Relaxed structures: Cu2HgSnS4

The amount of Cd in Cu2HgSnS4 was varied, by putting it in place of one Cu atom in cells of 32 and 16 atoms. In each cell the atoms and the lattice relaxed.

Cu2HgSnS4 (I-42m), relaxed in vdW-DF-C09 (SIESTA):
{"group": "I-42m", "cell": {"a": 5.61, "c": 10.878}, "sites": [["Cu", "4d", 0, 0.5, 0.25], ["Hg", "2a", 0, 0, 0], ["S", "8i", 0.2429, 0.2429, 0.6432], ["Sn", "2b", 0, 0, 0.5]]}

Cd substituting for Cu in Cu2HgSnS4 (I-42m), 12.5% Cd, relaxed in r2SCAN (VASP):
{"group": "I-4", "cell": {"a": 8.005, "c": 22.004}, "sites": [["Cd", "2d", 0, 0.5, 0.75], ["Cu", "2a", 0, 0, 0], ["Cu", "2b", 0, 0, 0.5], ["Cu", "2c", 0, 0.5, 0.25], ["Cu", "4e", 0, 0, 0.2532], ["Cu", "4f", 0, 0.5, 0.5012], ["Hg", "8g", 0.2364, 0.7495, 0.379], ["S", "8g", 0.0074, 0.2302, 0.8107], ["S", "8g", 0.01, 0.7487, 0.0521], ["S", "8g", 0.0107, 0.7505, 0.5536], ["S", "8g", 0.0107, 0.2511, 0.3039], ["Sn", "8g", 0.2444, 0.2524, 0.3773]]}

Cd substituting for Cu in Cu2HgSnS4 (I-42m), 12.5% Cd, relaxed in PBEsol (VASP):
{"group": "I-4", "cell": {"a": 7.926, "c": 21.927}, "sites": [["Cd", "2d", 0, 0.5, 0.75], ["Cu", "2a", 0, 0, 0], ["Cu", "2b", 0, 0, 0.5], ["Cu", "2c", 0, 0.5, 0.25], ["Cu", "4e", 0, 0, 0.2533], ["Cu", "4f", 0, 0.5, 0.5012], ["Hg", "8g", 0.2375, 0.7495, 0.3785], ["S", "8g", 0.0055, 0.2292, 0.8102], ["S", "8g", 0.0076, 0.7488, 0.0514], ["S", "8g", 0.0076, 0.7505, 0.5528], ["S", "8g", 0.0079, 0.2513, 0.3032], ["Sn", "8g", 0.2436, 0.2519, 0.3775]]}

Cd substituting for Cu in Cu2HgSnS4 (I-42m), 12.5% Cd, relaxed in SG4 (VASP):
{"group": "I-4", "cell": {"a": 7.924, "c": 21.847}, "sites": [["Cd", "2d", 0, 0.5, 0.75], ["Cu", "2a", 0, 0, 0], ["Cu", "2b", 0, 0, 0.5], ["Cu", "2c", 0, 0.5, 0.25], ["Cu", "4e", 0, 0, 0.2534], ["Cu", "4f", 0, 0.5, 0.501], ["Hg", "8g", 0.2367, 0.7497, 0.3787], ["S", "8g", 0.0053, 0.2292, 0.8104], ["S", "8g", 0.0079, 0.7489, 0.0514], ["S", "8g", 0.0081, 0.7505, 0.5528], ["S", "8g", 0.0084, 0.2513, 0.3032], ["Sn", "8g", 0.2438, 0.252, 0.3775]]}

Cd substituting for Cu in Cu2HgSnS4 (I-42m), 12.5% Cd, relaxed in vdW-DF-C09 (SIESTA):
{"group": "I-4", "cell": {"a": 8.02, "c": 21.947}, "sites": [["Cd", "2d", 0, 0.5, 0.75], ["Cu", "2a", 0, 0, 0], ["Cu", "2b", 0, 0, 0.5], ["Cu", "2c", 0, 0.5, 0.25], ["Cu", "4e", 0, 0, 0.254], ["Cu", "4f", 0, 0.5, 0.5006], ["Hg", "8g", 0.2358, 0.75, 0.3791], ["S", "8g", 0.0009, 0.23, 0.8099], ["S", "8g", 0.0066, 0.7493, 0.0513], ["S", "8g", 0.0066, 0.7502, 0.5523], ["S", "8g", 0.0066, 0.2517, 0.3029], ["Sn", "8g", 0.2454, 0.2516, 0.3771]]}

Cd substituting for Cu in Cu2HgSnS4 (I-42m), 25% Cd, relaxed in r2SCAN (VASP):
16
Lattice="-2.8483 2.8409 -5.581 2.8483 -2.8409 -5.581 -5.7336 -5.7188 0" pbc="T T T"
S -4.373 -4.148 -9.705
S -1.475 -1.472 -9.545
Cd -2.876 -5.71 -8.34
Cu -5.724 -2.869 -8.311
S -4.328 -1.394 -7.229
S -1.387 1.376 -7.229
S -1.292 -4.198 -7.042
S 1.274 -1.502 -7.042
Hg -2.891 -2.708 -5.567
Sn -5.636 -0.011 -5.578
Sn -0.079 -0.008 -5.578
Hg -2.824 2.69 -5.567
S -4.228 -4.43 -4.124
S -1.392 -1.388 -3.964
Cu -0.009 -2.85 -2.795
Cu -2.858 -0.009 -2.843

Cd substituting for Cu in Cu2HgSnS4 (I-42m), 25% Cd, relaxed in PBEsol (VASP):
16
Lattice="-2.8225 2.8159 -5.5706 2.8225 -2.8159 -5.5706 -5.6606 -5.6474 0" pbc="T T T"
S -4.336 -4.107 -9.666
S -1.436 -1.433 -9.51
Cd -2.834 -5.643 -8.327
Cu -5.657 -2.828 -8.298
S -4.256 -1.388 -7.225
S -1.396 1.38 -7.225
S -1.279 -4.133 -7.04
S 1.271 -1.507 -7.04
Hg -2.852 -2.692 -5.565
Sn -5.568 -0.002 -5.567
Sn -0.085 -0.006 -5.567
Hg -2.8 2.684 -5.565
S -4.155 -4.364 -4.096
S -1.394 -1.391 -3.94
Cu -0.004 -2.82 -2.8
Cu -2.826 -0.004 -2.84

Cd substituting for Cu in Cu2HgSnS4 (I-42m), 25% Cd, relaxed in SG4 (VASP):
16
Lattice="-2.8202 2.8117 -5.5483 2.8202 -2.8117 -5.5483 -5.6684 -5.6514 0" pbc="T T T"
S -4.34 -4.108 -9.635
S -1.443 -1.439 -9.474
Cd -2.841 -5.644 -8.291
Cu -5.661 -2.833 -8.259
S -4.263 -1.388 -7.202
S -1.391 1.374 -7.202
S -1.282 -4.134 -7.007
S 1.268 -1.503 -7.007
Hg -2.859 -2.685 -5.539
Sn -5.568 -0.01 -5.545
Sn -0.086 -0.004 -5.545
Hg -2.795 2.671 -5.539
S -4.163 -4.37 -4.086
S -1.391 -1.387 -3.926
Cu -0.007 -2.819 -2.785
Cu -2.827 -0.007 -2.829

Cd substituting for Cu in Cu2HgSnS4 (I-42m), 25% Cd, relaxed in vdW-DF-C09 (SIESTA):
16
Lattice="-2.8573 2.8451 -5.5801 2.8573 -2.8451 -5.5801 -5.7272 -5.7026 0" pbc="T T T"
S -4.407 -4.172 -9.669
S -1.453 -1.437 -9.522
Cd -2.867 -5.7 -8.346
Cu -5.724 -2.854 -8.292
S -4.298 -1.405 -7.234
S -1.423 1.399 -7.234
S -1.315 -4.159 -7.069
S 1.308 -1.537 -7.069
Hg -2.878 -2.714 -5.576
Sn -5.654 0 -5.576
Sn -0.067 -0.006 -5.576
Hg -2.842 2.708 -5.576
S -4.183 -4.382 -4.089
S -1.41 -1.414 -3.942
Cu -2.86 -0.003 -2.871
Cu -0.003 -2.848 -2.8
